Relaxed structures: Ti2Ga

Films of Ti2Ga with (10-10) faces were cut to different thicknesses. Each has the bulk's composition, and bare surfaces. The in-plane lattice was held at the bulk's, and all atoms relaxed.

The (10-10) surface of Ti2Ga (P63/mmc), 7.8 Å film, relaxed in PBEsol:
12
Lattice="4.475 0 0 0 5.3869 0 0 0 19.4591" pbc="T T F"
Ga 0 1.347 6.525
Ti 0 4.04 6.501
Ti 2.237 2.741 7.784
Ti 2.237 5.339 7.784
Ti 0 1.347 9.07
Ga 0 4.04 9.072
Ga 2.237 1.347 10.387
Ti 2.237 4.04 10.389
Ti 0 0.048 11.675
Ti 0 2.646 11.675
Ga 2.237 4.04 12.934
Ti 2.237 1.347 12.959
